Relaxed structures: Y2PtCu

In Y2PtCu, every Cu atom was replaced by Zn, Ag or Au. Each began in the structure of Y2PtCu, and the atoms and the lattice relaxed within its symmetry.

Y2PtCu (Amm2), relaxed in r2SCAN (our DFT code):
{"group": "Amm2", "cell": {"a": 4.402, "b": 3.827, "c": 10.389}, "sites": [["Cu", "2b", 0.5, 0, 0.5632], ["Pt", "2a", 0, 0, 0.7165], ["Y", "2a", 0, 0, 0.0005], ["Y", "2b", 0.5, 0, 0.2778]]}

Y2PtCu (Amm2), relaxed in BEEF-vdW (VASP):
{"group": "Amm2", "cell": {"a": 4.475, "b": 3.79, "c": 10.539}, "sites": [["Cu", "2b", 0.5, 0, 0.5597], ["Pt", "2a", 0, 0, 0.7193], ["Y", "2a", 0, 0, 0.0005], ["Y", "2b", 0.5, 0, 0.2785]]}

Y2PtCu (Amm2), relaxed in r2SCAN+SOC (our DFT code):
{"group": "Amm2", "cell": {"a": 4.39, "b": 3.83, "c": 10.389}, "sites": [["Cu", "2b", 0.5, 0, 0.5638], ["Pt", "2a", 0, 0, 0.716], ["Y", "2a", 0, 0, 0.0004], ["Y", "2b", 0.5, 0, 0.2778]]}

Y2PtCu (Amm2), relaxed in HSE06 (our DFT code):
{"group": "Amm2", "cell": {"a": 4.51, "b": 3.77, "c": 10.393}, "sites": [["Cu", "2b", 0.5, 0, 0.5632], ["Pt", "2a", 0, 0, 0.7165], ["Y", "2a", 0, 0, 0.0011], ["Y", "2b", 0.5, 0, 0.2772]]}

Y2PtCu (Amm2), relaxed in LDA (SIESTA):
{"group": "Amm2", "cell": {"a": 4.324, "b": 3.698, "c": 10.251}, "sites": [["Cu", "2b", 0.5, 0, 0.562], ["Pt", "2a", 0, 0, 0.717], ["Y", "2a", 0, 0, 0.9998], ["Y", "2b", 0.5, 0, 0.2792]]}

Y2PtZn (Amm2), relaxed in PBEsol (our DFT code):
{"group": "Amm2", "cell": {"a": 4.406, "b": 3.771, "c": 10.566}, "sites": [["Pt", "2a", 0, 0, 0.7134], ["Y", "2a", 0, 0, 0.9997], ["Y", "2b", 0.5, 0, 0.2803], ["Zn", "2b", 0.5, 0, 0.5646]]}

Y2PtZn (Amm2), relaxed in BEEF-vdW (VASP):
{"group": "Amm2", "cell": {"a": 4.498, "b": 3.813, "c": 10.779}, "sites": [["Pt", "2a", 0, 0, 0.7165], ["Y", "2a", 0, 0, 0.9996], ["Y", "2b", 0.5, 0, 0.2803], ["Zn", "2b", 0.5, 0, 0.5616]]}

Y2PtZn (Amm2), relaxed in r2SCAN+SOC (our DFT code):
{"group": "Amm2", "cell": {"a": 4.425, "b": 3.836, "c": 10.668}, "sites": [["Pt", "2a", 0, 0, 0.713], ["Y", "2a", 0, 0, 0.0002], ["Y", "2b", 0.5, 0, 0.2795], ["Zn", "2b", 0.5, 0, 0.5653]]}

Y2PtZn (Amm2), relaxed in HSE06 (our DFT code):
{"group": "Amm2", "cell": {"a": 4.506, "b": 3.815, "c": 10.668}, "sites": [["Pt", "2a", 0, 0, 0.7116], ["Y", "2a", 0, 0, 0.0013], ["Y", "2b", 0.5, 0, 0.2797], ["Zn", "2b", 0.5, 0, 0.5654]]}

Y2PtAg (Amm2), relaxed in PBEsol (our DFT code):
{"group": "Amm2", "cell": {"a": 4.566, "b": 3.726, "c": 10.565}, "sites": [["Ag", "2b", 0.5, 0, 0.557], ["Pt", "2a", 0, 0, 0.7235], ["Y", "2a", 0, 0, 0.9999], ["Y", "2b", 0.5, 0, 0.2777]]}

Y2PtAg (Amm2), relaxed in BEEF-vdW (VASP):
{"group": "Amm2", "cell": {"a": 4.67, "b": 3.769, "c": 10.803}, "sites": [["Ag", "2b", 0.5, 0, 0.5546], ["Pt", "2a", 0, 0, 0.7258], ["Y", "2a", 0, 0, 0.0002], ["Y", "2b", 0.5, 0, 0.2774]]}

Y2PtAg (Amm2), relaxed in r2SCAN+SOC (our DFT code):
{"group": "Amm2", "cell": {"a": 4.595, "b": 3.785, "c": 10.654}, "sites": [["Ag", "2b", 0.5, 0, 0.5568], ["Pt", "2a", 0, 0, 0.7235], ["Y", "2a", 0, 0, 0.0008], ["Y", "2b", 0.5, 0, 0.2769]]}

Y2PtAg (Amm2), relaxed in HSE06 (our DFT code):
{"group": "Amm2", "cell": {"a": 4.677, "b": 3.771, "c": 10.609}, "sites": [["Ag", "2b", 0.5, 0, 0.5571], ["Pt", "2a", 0, 0, 0.7226], ["Y", "2a", 0, 0, 0.0017], ["Y", "2b", 0.5, 0, 0.2766]]}

Y2PtAu (Amm2), relaxed in PBEsol (our DFT code):
{"group": "Amm2", "cell": {"a": 4.531, "b": 3.72, "c": 10.563}, "sites": [["Au", "2b", 0.5, 0, 0.554], ["Pt", "2a", 0, 0, 0.7265], ["Y", "2a", 0, 0, 0], ["Y", "2b", 0.5, 0, 0.2775]]}

Y2PtAu (Amm2), relaxed in BEEF-vdW (VASP):
{"group": "Amm2", "cell": {"a": 4.632, "b": 3.763, "c": 10.796}, "sites": [["Au", "2b", 0.5, 0, 0.5512], ["Pt", "2a", 0, 0, 0.7295], ["Y", "2a", 0, 0, 0.0006], ["Y", "2b", 0.5, 0, 0.2767]]}

Y2PtAu (Amm2), relaxed in r2SCAN+SOC (our DFT code):
{"group": "Amm2", "cell": {"a": 4.525, "b": 3.777, "c": 10.68}, "sites": [["Au", "2b", 0.5, 0, 0.5539], ["Pt", "2a", 0, 0, 0.7268], ["Y", "2a", 0, 0, 0.0002], ["Y", "2b", 0.5, 0, 0.2772]]}

Y2PtAu (Amm2), relaxed in HSE06 (our DFT code):
{"group": "Amm2", "cell": {"a": 4.623, "b": 3.761, "c": 10.602}, "sites": [["Au", "2b", 0.5, 0, 0.5545], ["Pt", "2a", 0, 0, 0.7258], ["Y", "2a", 0, 0, 0.0012], ["Y", "2b", 0.5, 0, 0.2766]]}

Y2PtAu (Amm2), relaxed in LDA (SIESTA):
{"group": "Amm2", "cell": {"a": 4.487, "b": 3.657, "c": 10.544}, "sites": [["Au", "2b", 0.5, 0, 0.553], ["Pt", "2a", 0, 0, 0.7276], ["Y", "2a", 0, 0, 0.9996], ["Y", "2b", 0.5, 0, 0.2777]]}

Y2PtAu (Amm2), held on the lattice of Y2PtCu, relaxed in r2SCAN (our DFT code):
{"group": "Amm2", "cell": {"a": 4.402, "b": 3.827, "c": 10.39}, "sites": [["Au", "2b", 0.5, 0, 0.5531], ["Pt", "2a", 0, 0, 0.7281], ["Y", "2a", 0, 0, 0.9996], ["Y", "2b", 0.5, 0, 0.2772]]}

Y2PtAu (Amm2), held on the lattice of Y2PtCu, relaxed in PBEsol (our DFT code):
{"group": "Amm2", "cell": {"a": 4.368, "b": 3.766, "c": 10.308}, "sites": [["Au", "2b", 0.5, 0, 0.5536], ["Pt", "2a", 0, 0, 0.7276], ["Y", "2a", 0, 0, 0.9989], ["Y", "2b", 0.5, 0, 0.2779]]}

Y2PtAu (Amm2), held on the lattice of Y2PtCu, relaxed in BEEF-vdW (VASP):
{"group": "Amm2", "cell": {"a": 4.475, "b": 3.791, "c": 10.539}, "sites": [["Au", "2b", 0.5, 0, 0.5514], ["Pt", "2a", 0, 0, 0.7298], ["Y", "2a", 0, 0, 0.9995], ["Y", "2b", 0.5, 0, 0.2773]]}

Y2PtAu (Amm2), held on the lattice of Y2PtCu, relaxed in r2SCAN+SOC (our DFT code):
{"group": "Amm2", "cell": {"a": 4.39, "b": 3.83, "c": 10.389}, "sites": [["Au", "2b", 0.5, 0, 0.5538], ["Pt", "2a", 0, 0, 0.7274], ["Y", "2a", 0, 0, 0.9993], ["Y", "2b", 0.5, 0, 0.2776]]}

Y2PtAu (Amm2), held on the lattice of Y2PtCu, relaxed in HSE06 (our DFT code):
{"group": "Amm2", "cell": {"a": 4.51, "b": 3.771, "c": 10.393}, "sites": [["Au", "2b", 0.5, 0, 0.5543], ["Pt", "2a", 0, 0, 0.7266], ["Y", "2a", 0, 0, 0.9999], ["Y", "2b", 0.5, 0, 0.2772]]}
